Relaxed structures: SiGe

The Si and Ge atoms of SiGe were arranged in different patterns on the sites that they share. All patterns used one cell of 8 atoms, and the atoms and the lattice relaxed.

SiGe (P4322), relaxed in HSE06 (VASP):
{"group": "P4_322", "cell": {"a": 5.547, "c": 5.546}, "sites": [["Ge", "4b", 0.2443, 0.5, 0.75], ["Si", "4a", 0, 0.2446, 0]]}

SiGe (P4322), relaxed in PBEsol (GPAW):
{"group": "P4_322", "cell": {"a": 5.556, "c": 5.557}, "sites": [["Ge", "4b", 0.2443, 0.5, 0.75], ["Si", "4a", 0, 0.2442, 0]]}

SiGe (P4322), relaxed in rMS-RPBEl (VASP):
{"group": "P4_322", "cell": {"a": 5.563, "c": 5.582}, "sites": [["Ge", "4b", 0.2433, 0.5, 0.75], ["Si", "4a", 0, 0.2446, 0]]}

SiGe (F-43m), relaxed in rMS-RPBEl (VASP):
{"group": "F-43m", "cell": {"a": 5.57}, "sites": [["Ge", "4d", 0.25, 0.25, 0.75], ["Si", "4b", 0, 0, 0.5]]}

SiGe (R3m), relaxed in HSE06 (VASP):
{"group": "R3m", "cell": {"a": 7.842, "c": 9.607}, "sites": [["Ge", "3a", 0, 0, 0.4972], ["Ge", "9b", 0.1686, 0.3372, 0.5843], ["Si", "3a", 0, 0, 0.2473], ["Si", "9b", 0.1684, 0.3369, 0.8342]]}

SiGe (R3m), relaxed in r2SCAN (VASP):
{"group": "R3m", "cell": {"a": 7.842, "c": 9.609}, "sites": [["Ge", "3a", 0, 0, 0.4972], ["Ge", "9b", 0.1686, 0.3371, 0.5843], ["Si", "3a", 0, 0, 0.2473], ["Si", "9b", 0.1684, 0.3367, 0.8342]]}

SiGe (R3m), relaxed in rMS-RPBEl (VASP):
{"group": "R3m", "cell": {"a": 7.87, "c": 9.653}, "sites": [["Ge", "3a", 0, 0, 0.4942], ["Ge", "9b", 0.1681, 0.3363, 0.5854], ["Si", "3a", 0, 0, 0.2451], ["Si", "9b", 0.1677, 0.3355, 0.8348]]}

SiGe (Pmma), relaxed in HSE06 (VASP):
{"group": "Pmma", "cell": {"a": 3.921, "b": 3.925, "c": 5.548}, "sites": [["Ge", "2f", 0.25, 0.5, 0.6308], ["Si", "2e", 0.25, 0, 0.8803]]}

SiGe (Pmma), relaxed in rMS-RPBEl (VASP):
{"group": "Pmma", "cell": {"a": 3.934, "b": 3.945, "c": 5.561}, "sites": [["Ge", "2f", 0.25, 0.5, 0.6317], ["Si", "2e", 0.25, 0, 0.8802]]}
